Computed properties of Mg3Au4Ga (P4/mmm)

This crystal was built from Mg3Rh4Al (P4/mmm) by replacing Al by Ga, then replacing Rh by Au.

How was it computed?
Our DFT code relaxed the cell in PBEsol, with our DFT code's soft PAW datasets, plane waves to 420 eV, Gaussian smearing of 0.1 eV. A copy was also relaxed with the hybrid HSE06 (our DFT code) and the machine-learned potential MACE-MPA-0.

Computing times, on virtual CPUs of a shared AMD EPYC server
Method | k-points | One run
PBEsol (our DFT code) | 12×12×3 | 36 s on 1 CPU
r2SCAN (our DFT code) | 12×12×3 | 35 s on 1 CPU
rMS-RPBEl (VASP) | 12×12×3 | not given
HSE06 (our DFT code) | 10×10×3 | 70 s on 8 CPUs
MACE-MPA-0 | n/a | under 1 s on 1 CPU
One run is the wall time to compute the 8-atom cell from scratch, at fixed geometry with those k-points, plus any analysis of its bands, orbitals and charges, which differs between methods.

PBEsol: This metal's shear constants change too much with the k-mesh or smearing to give. HSE06 tends to make a metal's bands too wide and its moments too large, so a GGA is often nearer to measurement. The density of states is a broadened average over interpolated bands, and can be 20% or more from the value at the Fermi level itself.

Where are the atoms?
The crystal is tetragonal, P4/mmm (No. 123), with a = 3.288 Å, c = 12.689 Å. Its sites are Mg 1a (0, 0, 0), 2g (0, 0, 0.2524); Ga 1b (0, 0, 1/2); Au 2h (1/2, 1/2, 0.1267), 2h (1/2, 1/2, 0.3774).

What does the calculation predict?
Property | Method and value
Formation energy (eV/atom) | PBEsol gives −0.486, HSE06 gives −0.478, MACE-MPA-0 gives −0.489
Volume per atom (Å³) | PBEsol gives 17.15, HSE06 gives 17.61, MACE-MPA-0 gives 17.90
Bulk modulus (GPa) | PBEsol gives 97, MACE-MPA-0 gives 76
Density of states at E_F (states/eV per atom) | PBEsol gives 0.28, HSE06 gives 0.26
Highest phonon at Γ (cm⁻¹) | PBEsol gives 278, HSE06 gives 259, MACE-MPA-0 gives 251

It has no band gap in PBEsol. It has none in HSE06 either.

What is known of its stability?
At 0 K, MACE-MPA-0 finds no imaginary vibration in a supercell of 32 atoms.